Relaxed structures: Ba2AuAg3Sn4

One point defect at a time was put into Ba2AuAg3Sn4: Ag vacancy (5-fold site); Ba vacancy. The perfect cell has 30 atoms. Its lattice was held, and the atoms relaxed.

A neutral Ag vacancy (5-fold site) in Ba2AuAg3Sn4 (P-4m2), 30-atom cell, relaxed in r2SCAN:
29
Lattice="-4.8435 -4.8435 0 -4.8435 9.687 0 0 0 -11.4032" pbc="T T T"
Au -2.524 -2.478 -11.4
Au -7.163 2.478 -11.4
Sn -2.389 -0.023 -10.041
Sn -2.455 4.866 -10.041
Sn -7.265 4.844 -9.944
Ba -4.844 7.265 -8.678
Ba -4.852 -2.413 -8.597
Ba -4.835 2.413 -8.597
Ag -2.396 -0.024 -7.246
Ag -7.265 4.844 -7.15
Ag -2.447 4.868 -7.246
Sn -4.843 0 -5.753
Sn -2.422 2.422 -5.751
Sn -7.442 2.401 -5.627
Sn -4.823 5.02 -5.624
Sn -7.089 7.286 -5.627
Sn -4.864 9.511 -5.624
Ag -4.801 -2.464 -4.275
Ag -4.886 2.464 -4.275
Ba -2.414 -0.004 -2.784
Ba -7.265 4.844 -2.782
Ba -2.429 4.848 -2.784
Sn -4.873 -2.381 -1.487
Sn -4.814 2.381 -1.487
Sn -4.844 7.265 -1.221
Ag -4.786 -4.732 -0.005
Ag -4.843 0 -0.01
Au -2.422 2.422 -0.012
Ag -4.901 4.732 -0.005

A neutral Ag vacancy (5-fold site) in Ba2AuAg3Sn4 (P-4m2), 30-atom cell, relaxed in PBEsol (doubtful: it relaxed to a cell whose proportions differ from the given one's by over 8%):
29
Lattice="-4.7889 -4.7889 0 -4.79 9.5789 0 0 0 -11.2475" pbc="T T T"
Ag -4.789 0 -11.242
Au -2.395 2.395 -11.235
Sn -7.184 4.79 -9.937
Sn -7.174 -0.006 -9.823
Sn -2.405 0.007 -9.823
Ba -4.781 -2.406 -8.505
Ba -4.798 2.406 -8.505
Ba -4.79 7.184 -8.545
Ag -2.368 -0.023 -7.082
Ag -7.184 4.79 -7.144
Ag -2.421 4.813 -7.082
Sn -4.789 0 -5.629
Sn -2.395 2.395 -5.625
Sn -7.319 2.41 -5.541
Sn -4.804 4.93 -5.534
Sn -7.049 7.17 -5.541
Sn -4.776 9.439 -5.534
Ag -4.745 -2.438 -4.141
Ag -4.834 2.439 -4.141
Ba -7.142 -0.041 -2.745
Ba -2.436 0.041 -2.745
Ba -7.184 4.79 -2.721
Sn -4.79 7.184 -1.628
Sn -4.755 -2.431 -1.367
Sn -4.823 2.432 -1.367
Au -7.289 2.346 -0.042
Ag -4.741 4.89 -0.042
Au -7.08 7.233 -0.042
Ag -4.839 9.479 -0.042

A neutral Ba vacancy in Ba2AuAg3Sn4 (P-4m2), 30-atom cell, relaxed in r2SCAN:
29
Lattice="-4.8435 -4.8435 0 -4.8435 9.687 0 0 0 -11.4032" pbc="T T T"
Ag -4.843 0 -11.398
Au -2.422 2.422 -11.382
Ag -4.909 4.789 -11.4
Ag -9.621 4.898 -11.4
Sn -2.373 -0.058 -10.03
Sn -2.47 4.902 -10.03
Sn -7.265 4.844 -9.918
Ba -4.841 -2.423 -8.617
Ba -4.846 2.423 -8.617
Ag -7.262 0 -7.251
Ag -2.425 0 -7.251
Ag -7.265 4.844 -7.169
Sn -4.843 0 -5.714
Sn -7.33 2.405 -5.725
Sn -2.422 2.422 -5.719
Sn -4.827 4.911 -5.733
Sn -7.201 7.282 -5.725
Sn -4.861 9.619 -5.733
Ag -4.825 -2.444 -4.224
Ag -4.862 2.444 -4.224
Ag -4.844 7.265 -4.073
Ba -2.415 -0.011 -2.767
Ba -7.265 4.844 -2.781
Ba -2.429 4.854 -2.767
Sn -4.881 -2.392 -1.434
Sn -4.805 2.392 -1.434
Sn -4.844 7.265 -1.271
Au -7.194 2.505 -0.013
Au -7.336 7.182 -0.013

A neutral Ba vacancy in Ba2AuAg3Sn4 (P-4m2), 30-atom cell, relaxed in PBEsol (doubtful: it relaxed to a cell whose proportions differ from the given one's by over 8%):
29
Lattice="-4.7889 -4.7889 0 -4.79 9.5789 0 0 0 -11.2475" pbc="T T T"
Ag -4.789 0 -11.232
Au -2.395 2.395 -11.213
Sn -2.349 -0.057 -9.864
Sn -2.441 4.847 -9.864
Sn -7.184 4.79 -9.789
Ba -4.788 -2.395 -8.504
Ba -4.79 2.396 -8.504
Ag -7.173 -0.006 -7.135
Ag -2.406 0.007 -7.135
Ag -7.184 4.79 -7.086
Sn -7.226 2.385 -5.65
Sn -4.778 4.834 -5.657
Sn -7.142 7.194 -5.65
Sn -4.801 9.534 -5.657
Sn -4.789 0 -5.624
Sn -2.395 2.395 -5.63
Ag -4.777 -2.411 -4.154
Ag -4.802 2.412 -4.154
Ag -4.79 7.184 -4.057
Ba -2.389 -0.01 -2.731
Ba -7.184 4.79 -2.741
Ba -2.4 4.799 -2.731
Sn -4.826 -2.369 -1.417
Sn -4.753 2.369 -1.417
Sn -4.79 7.184 -1.311
Au -7.133 2.458 -0.018
Ag -9.529 4.826 -0.004
Ag -4.839 4.753 -0.004
Au -7.236 7.121 -0.018
